Relaxed structures: Bi2Sb2STe5

One point defect at a time was put into Bi2Sb2STe5: S-on-Sb antisite; Te vacancy (next to 4 Bi and 2 Sb). The perfect cell has 30 atoms. Its lattice was held, and the atoms relaxed.

Bi2Sb2STe5 (P-1), relaxed in PBE+D3(BJ) (VASP):
{"group": "P-1", "cell": {"a": 4.263, "b": 7.368, "c": 10.255, "alpha": 96.51, "beta": 102.0, "gamma": 90.0}, "sites": [["Bi", "2i", 0.4045, 0.7875, 0.8087], ["S", "1e", 0.5, 0.5, 0], ["Sb", "2i", 0.0874, 0.6824, 0.1778], ["Te", "1a", 0, 0, 0], ["Te", "2i", 0.1853, 0.4032, 0.372], ["Te", "2i", 0.327, 0.1209, 0.6511]]}

A neutral S-on-Sb antisite in Bi2Sb2STe5 (P-1), 30-atom cell, spin-polarized, relaxed in PBE+D3(BJ) (VASP):
30
Lattice="0.8349 4.2631 -7.3203 -10.0308 -2.1315 0.0258 -0.8349 8.5262 7.3203" pbc="T T T"
Te 0.715 4.254 -7.134
Bi -7.451 4.256 -5.739
S -1.929 3.911 -5.178
Te -5.804 2.138 -4.314
Te -5.749 6.369 -4.345
S -9.464 4.45 -3.536
Te -3.294 4.179 -3.13
Te -3.363 8.538 -2.947
Sb -8.005 2.027 -2.307
Sb -7.935 6.301 -2.299
Bi -1.608 6.42 -1.663
Bi -1.644 2.108 -1.528
Te -6.342 4.275 -0.878
Te -6.394 0.025 -0.823
Te -6.272 8.566 -0.776
Te -9.994 2.167 0.048
Te -9.995 6.375 0.024
Te -3.769 2.474 0.623
Te -3.574 6.459 0.832
Te -3.817 10.545 0.853
Bi -8.176 8.516 1.547
Bi -8.185 4.279 1.597
Sb -2.131 4.301 2.22
Sb -2.025 8.434 2.35
Te -6.651 6.402 3.082
S -0.539 6.525 3.645
S -10.231 8.435 3.868
Te -4.189 8.53 4.404
Sb -8.885 6.458 5.145
Bi -2.54 6.412 5.79

A neutral Te vacancy (next to 4 Bi and 2 Sb) in Bi2Sb2STe5 (P-1), 30-atom cell, relaxed in PBE+D3(BJ) (VASP):
{"group": "P-1", "cell": {"a": 8.512, "b": 10.255, "c": 11.269, "alpha": 94.77, "beta": 100.78, "gamma": 101.67}, "sites": [["Bi", "2i", 0.0106, 0.1769, 0.8024], ["Bi", "2i", 0.3129, 0.1709, 0.1138], ["Bi", "2i", 0.3266, 0.8057, 0.5366], ["S", "1d", 0.5, 0, 0], ["S", "2i", 0.1638, 0.9983, 0.6608], ["Sb", "2i", 0.149, 0.176, 0.4677], ["Sb", "2i", 0.1795, 0.839, 0.8717], ["Sb", "2i", 0.4878, 0.1822, 0.8013], ["Te", "2i", 0.0015, 0.367, 0.6039], ["Te", "2i", 0.1383, 0.3411, 0.2586], ["Te", "2i", 0.1842, 0.6587, 0.0666], ["Te", "2i", 0.329, 0.3701, 0.9294], ["Te", "2i", 0.3341, 0.9997, 0.3338], ["Te", "2i", 0.3482, 0.6522, 0.755], ["Te", "2i", 0.4771, 0.3539, 0.5987]]}
